Relaxed structures: Ni2SSe2

Hydrostatic pressure was applied to Ni2SSe2. The atoms and the lattice relaxed at each pressure.

Ni2SSe2 (R-3m), relaxed in r2SCAN+rVV10 (VASP):
{"group": "R-3m", "cell": {"a": 3.441, "c": 23.362}, "sites": [["Ni", "6c", 0, 0, 0.3945], ["S", "3a", 0, 0, 0], ["Se", "6c", 0, 0, 0.22]]}

Ni2SSe2 (R-3m), relaxed in LDA (SIESTA):
{"group": "R-3m", "cell": {"a": 3.431, "c": 22.453}, "sites": [["Ni", "6c", 0, 0, 0.3924], ["S", "3a", 0, 0, 0], ["Se", "6c", 0, 0, 0.2187]]}

Ni2SSe2 (R-3m), at 1.5 GPa, relaxed in r2SCAN+rVV10 (VASP):
{"group": "R-3m", "cell": {"a": 3.432, "c": 23.045}, "sites": [["Ni", "6c", 0, 0, 0.3947], ["S", "3a", 0, 0, 0], ["Se", "6c", 0, 0, 0.219]]}

Ni2SSe2 (R-3m), at 1.5 GPa, relaxed in rev-vdW-DF2 (VASP):
{"group": "R-3m", "cell": {"a": 3.452, "c": 22.892}, "sites": [["Ni", "6c", 0, 0, 0.3949], ["S", "3a", 0, 0, 0], ["Se", "6c", 0, 0, 0.218]]}

Ni2SSe2 (R-3m), at 1.5 GPa, relaxed in LDA (SIESTA):
{"group": "R-3m", "cell": {"a": 3.423, "c": 22.249}, "sites": [["Ni", "6c", 0, 0, 0.3923], ["S", "3a", 0, 0, 0], ["Se", "6c", 0, 0, 0.2182]]}

Ni2SSe2 (R-3m), at 3 GPa, relaxed in r2SCAN+rVV10 (VASP):
{"group": "R-3m", "cell": {"a": 3.422, "c": 22.769}, "sites": [["Ni", "6c", 0, 0, 0.3949], ["S", "3a", 0, 0, 0], ["Se", "6c", 0, 0, 0.2181]]}

Ni2SSe2 (R-3m), at 3 GPa, relaxed in rev-vdW-DF2 (VASP):
{"group": "R-3m", "cell": {"a": 3.441, "c": 22.655}, "sites": [["Ni", "6c", 0, 0, 0.3949], ["S", "3a", 0, 0, 0], ["Se", "6c", 0, 0, 0.2172]]}

Ni2SSe2 (R-3m), at 3 GPa, relaxed in LDA (SIESTA):
{"group": "R-3m", "cell": {"a": 3.416, "c": 22.055}, "sites": [["Ni", "6c", 0, 0, 0.3921], ["S", "3a", 0, 0, 0], ["Se", "6c", 0, 0, 0.2177]]}

Ni2SSe2 (R-3m), at 6 GPa, relaxed in r2SCAN+rVV10 (VASP):
{"group": "R-3m", "cell": {"a": 3.405, "c": 22.333}, "sites": [["Ni", "6c", 0, 0, 0.395], ["S", "3a", 0, 0, 0], ["Se", "6c", 0, 0, 0.2168]]}

Ni2SSe2 (R-3m), at 6 GPa, relaxed in rev-vdW-DF2 (VASP):
{"group": "R-3m", "cell": {"a": 3.422, "c": 22.263}, "sites": [["Ni", "6c", 0, 0, 0.3948], ["S", "3a", 0, 0, 0], ["Se", "6c", 0, 0, 0.2162]]}

Ni2SSe2 (R-3m), at 6 GPa, relaxed in LDA (SIESTA):
{"group": "R-3m", "cell": {"a": 3.402, "c": 21.71}, "sites": [["Ni", "6c", 0, 0, 0.3919], ["S", "3a", 0, 0, 0], ["Se", "6c", 0, 0, 0.2169]]}
